Relaxed structures: ZnHgO2

Biaxial strain was applied to ZnHgO2 in the (001) plane. Positive strain is tensile. Indices refer to the conventional cell of the ordered crystal (C2/c). The atoms and the rest of the lattice relaxed, so that the only stress is the imposed one.

ZnHgO2 (C2/c), relaxed in r2SCAN (our DFT code):
{"group": "C2/c", "cell": {"a": 12.573, "b": 3.143, "c": 5.746, "beta": 111.53}, "sites": [["Hg", "4a", 0, 0, 0], ["O", "8f", 0.1601, 0.2247, 0.5961], ["Zn", "4c", 0.25, 0.25, 0]]}

ZnHgO2 (C2/c), relaxed in optPBE-vdW (VASP):
{"group": "C2/c", "cell": {"a": 12.797, "b": 3.21, "c": 5.876, "beta": 111.13}, "sites": [["Hg", "4a", 0, 0, 0], ["O", "8f", 0.1613, 0.2206, 0.5986], ["Zn", "4c", 0.25, 0.25, 0]]}

ZnHgO2 (C2/c), -1.5% biaxial strain in the (001) plane, relaxed in r2SCAN (our DFT code):
{"group": "C2/c", "cell": {"a": 12.375, "b": 3.096, "c": 5.775, "beta": 108.81}, "sites": [["Hg", "4a", 0, 0, 0], ["O", "8f", 0.1603, 0.229, 0.6049], ["Zn", "4c", 0.25, 0.25, 0]]}

ZnHgO2 (C2/c), -1.5% biaxial strain in the (001) plane, relaxed in PBEsol (our DFT code):
{"group": "C2/c", "cell": {"a": 12.295, "b": 3.089, "c": 5.757, "beta": 108.21}, "sites": [["Hg", "4a", 0, 0, 0], ["O", "8f", 0.1607, 0.2284, 0.6091], ["Zn", "4c", 0.25, 0.25, 0]]}

ZnHgO2 (C2/c), -1.5% biaxial strain in the (001) plane, relaxed in optPBE-vdW (VASP):
{"group": "C2/c", "cell": {"a": 12.598, "b": 3.162, "c": 5.907, "beta": 108.48}, "sites": [["Hg", "4a", 0, 0, 0], ["O", "8f", 0.1615, 0.2247, 0.6063], ["Zn", "4c", 0.25, 0.25, 0]]}

ZnHgO2 (C2/c), -3% biaxial strain in the (001) plane, relaxed in r2SCAN (our DFT code) (doubtful: the result may have an error that comes from the set-up or the analysis):
{"group": "C2/c", "cell": {"a": 12.201, "b": 3.049, "c": 5.801, "beta": 106.05}, "sites": [["Hg", "4a", 0, 0, 0], ["O", "8f", 0.16, 0.2315, 0.6139], ["Zn", "4c", 0.25, 0.25, 0]]}

ZnHgO2 (C2/c), -3% biaxial strain in the (001) plane, relaxed in PBEsol (our DFT code) (doubtful: the result may have an error that comes from the set-up or the analysis):
{"group": "C2/c", "cell": {"a": 12.123, "b": 3.042, "c": 5.788, "beta": 105.65}, "sites": [["Hg", "4a", 0, 0, 0], ["O", "8f", 0.1603, 0.2308, 0.1172], ["Zn", "4d", 0.25, 0.25, 0.5]]}

ZnHgO2 (C2/c), -3% biaxial strain in the (001) plane, relaxed in optPBE-vdW (VASP) (doubtful: the result may have an error that comes from the set-up or the analysis):
{"group": "C2/c", "cell": {"a": 12.422, "b": 3.114, "c": 5.935, "beta": 105.85}, "sites": [["Hg", "4a", 0, 0, 0], ["O", "8f", 0.1611, 0.2283, 0.6143], ["Zn", "4c", 0.25, 0.25, 0]]}

ZnHgO2 (C2/c), -4.5% biaxial strain in the (001) plane, relaxed in r2SCAN (our DFT code) (doubtful: the result may have an error that comes from the set-up or the analysis):
{"group": "C2/c", "cell": {"a": 12.025, "b": 3.001, "c": 5.831, "beta": 103.16}, "sites": [["Hg", "4a", 0, 0, 0], ["O", "8f", 0.1592, 0.2332, 0.6227], ["Zn", "4c", 0.25, 0.25, 0]]}

ZnHgO2 (C2/c), -4.5% biaxial strain in the (001) plane, relaxed in PBEsol (our DFT code) (doubtful: the result may have an error that comes from the set-up or the analysis):
{"group": "C2/c", "cell": {"a": 11.948, "b": 2.995, "c": 5.821, "beta": 102.9}, "sites": [["Hg", "4a", 0, 0, 0], ["O", "8f", 0.1596, 0.2329, 0.1255], ["Zn", "4d", 0.25, 0.25, 0.5]]}

ZnHgO2 (C2/c), -4.5% biaxial strain in the (001) plane, relaxed in optPBE-vdW (VASP) (doubtful: the result may have an error that comes from the set-up or the analysis):
{"group": "C2/c", "cell": {"a": 12.243, "b": 3.066, "c": 5.968, "beta": 102.96}, "sites": [["Hg", "4a", 0, 0, 0], ["O", "8f", 0.1603, 0.2303, 0.6224], ["Zn", "4c", 0.25, 0.25, 0]]}

ZnHgO2 (C2/c), -4.5% biaxial strain in the (001) plane, other dimensions held, relaxed in r2SCAN (our DFT code):
{"group": "C2/c", "cell": {"a": 12.007, "b": 3.001, "c": 5.713, "beta": 110.66}, "sites": [["Hg", "4a", 0, 0, 0], ["O", "8f", 0.1612, 0.2576, 0.106], ["Zn", "4d", 0.25, 0.25, 0.5]]}

ZnHgO2 (C2/c), -4.5% biaxial strain in the (001) plane, other dimensions held, relaxed in PBEsol (our DFT code):
{"group": "C2/c", "cell": {"a": 11.927, "b": 2.995, "c": 5.697, "beta": 110.01}, "sites": [["Hg", "4a", 0, 0, 0], ["O", "8f", 0.1616, 0.2581, 0.6115], ["Zn", "4c", 0.25, 0.25, 0]]}

ZnHgO2 (C2/c), -4.5% biaxial strain in the (001) plane, other dimensions held, relaxed in optPBE-vdW (VASP):
{"group": "C2/c", "cell": {"a": 12.223, "b": 3.066, "c": 5.843, "beta": 110.28}, "sites": [["Hg", "4a", 0, 0, 0], ["O", "8f", 0.1623, 0.2548, 0.1087], ["Zn", "4d", 0.25, 0.25, 0.5]]}
